Relaxed structures: Ti3Sb

The amount of Cd in Ti3Sb was varied, by putting it in place of one Sb atom in cells of 32 and 16 atoms. In each cell the atoms and the lattice relaxed.

Cd substituting for Sb in Ti3Sb (Pm-3n), 12.5% Cd, relaxed in PBE (Quantum ESPRESSO):
{"group": "Im-3", "cell": {"a": 10.441}, "sites": [["Cd", "2a", 0, 0, 0], ["Sb", "6b", 0, 0, 0.5], ["Sb", "8c", 0.25, 0.25, 0.25], ["Ti", "24g", 0, 0.1226, 0.2534], ["Ti", "24g", 0, 0.3733, 0.248]]}

Cd substituting for Sb in Ti3Sb (Pm-3n), 25% Cd, relaxed in PBE (Quantum ESPRESSO):
{"group": "Fm-3", "cell": {"a": 10.448}, "sites": [["Cd", "4a", 0, 0, 0], ["Sb", "4b", 0, 0, 0.5], ["Sb", "8c", 0.25, 0.25, 0.25], ["Ti", "48h", 0, 0.1244, 0.2561]]}
